Relaxed structures: MgZnSSe

Films of MgZnSSe with (11-20) faces were cut to different thicknesses. Each has the bulk's composition, and bare surfaces. Indices refer to the conventional cell of the ordered crystal (P3m1). The in-plane lattice was held at the bulk's, and all atoms relaxed.

The (11-20) surface of MgZnSSe (P3m1), 10.1 Å film, relaxed in PBE (Quantum ESPRESSO):
20
Lattice="6.583 0 0 0 7.022 0 0 0 21.1062" pbc="T T F"
Se 0.729 5.728 6.322
S 4.173 1.254 6.427
Mg 3.141 6.184 6.894
Zn 6.318 0.789 6.965
Zn 0.011 4.71 8.445
Se 0.841 2.334 8.516
Mg 3.483 2.359 8.475
S 4.204 4.714 8.515
Zn 0 1.176 10.553
S 4.207 1.201 10.553
Se 0.833 5.831 10.553
Mg 3.47 5.866 10.553
Se 0.841 2.334 12.59
Mg 3.483 2.359 12.631
S 4.204 4.714 12.591
Zn 0.011 4.71 12.661
Zn 6.318 0.789 14.141
Mg 3.141 6.184 14.212
S 4.173 1.254 14.68
Se 0.729 5.728 14.784
